Monoclinic Ag4Al3InTe8 from first principles

This crystal was derived from AgInSe2 (I-42d) by replacing Se by Te, then replacing 75% of the In by Al in an ordered pattern.

Method
The geometry is from r2SCAN (VASP, 450 eV cutoff) under symmetry constraints. Single-point runs followed with the hybrid HSE06@PBE (GPAW). Values from PBE (VASP) follow a separate relaxation.

Computing times, on virtual CPUs of a shared server
Method | k-points | One run
r2SCAN (VASP) | 3×3×3 | not given
r2SCAN (GPAW) | 3×3×3 | 16 min on 8 CPUs
PBE (VASP) | 3×3×3 | not given
HSE06@PBE (GPAW) | 2×2×2 | 3.6 min on 4 CPUs
One run is the wall time to compute the 16-atom cell from scratch, at fixed geometry with those k-points, plus any analysis of its bands, orbitals and charges, which differs between methods.

Spin-orbit coupling is left out of the properties listed below, though the crystal holds Te.

Structure
Monoclinic, C2 (No. 5), with a = 9.064 Å, b = 12.270 Å, c = 9.064 Å, β = 90.0°
Te 4c (0.014, 0.6254, 0.239), 4c (0.008, 0.1304, 0.753), 4c (0.248, 0.3669, 0.511), 4c (0.261, 0.8774, 0.011)
Ag 2a (0, 0.9972, 0), 2b (0, 0.5022, 1/2), 4c (0.255, 1/4, 0.245)
Al 4c (0.253, 0.7501, 0.246), 2a (0, 0.5011, 0)
In 2b (0, 0.9991, 1/2)

Al has 4 Te at 2.62 to 2.65 Å; In has 4 Te at 2.80 Å; Ag has 4 Te at 2.78 to 2.81 Å.

Properties
Band gap (eV): r2SCAN gives 1.29, HSE06@PBE gives 1.64, PBE gives 0.73
Formation energy (eV/atom): r2SCAN gives −0.420, PBE gives −0.339
Volume per atom (Å³): r2SCAN gives 31.50, PBE gives 32.31
Harmonic-mean electron mass (m_e): r2SCAN gives 0.131, PBE gives 0.085
Harmonic-mean hole mass (m_e): r2SCAN gives 0.28, PBE gives 0.20

In r2SCAN the gap is direct in this ordered cell; the valence edge is mainly Te p and Ag d.

Stability
At 0 K, the machine-learned potential PET-OMat-S finds no imaginary vibration in a supercell of 64 atoms.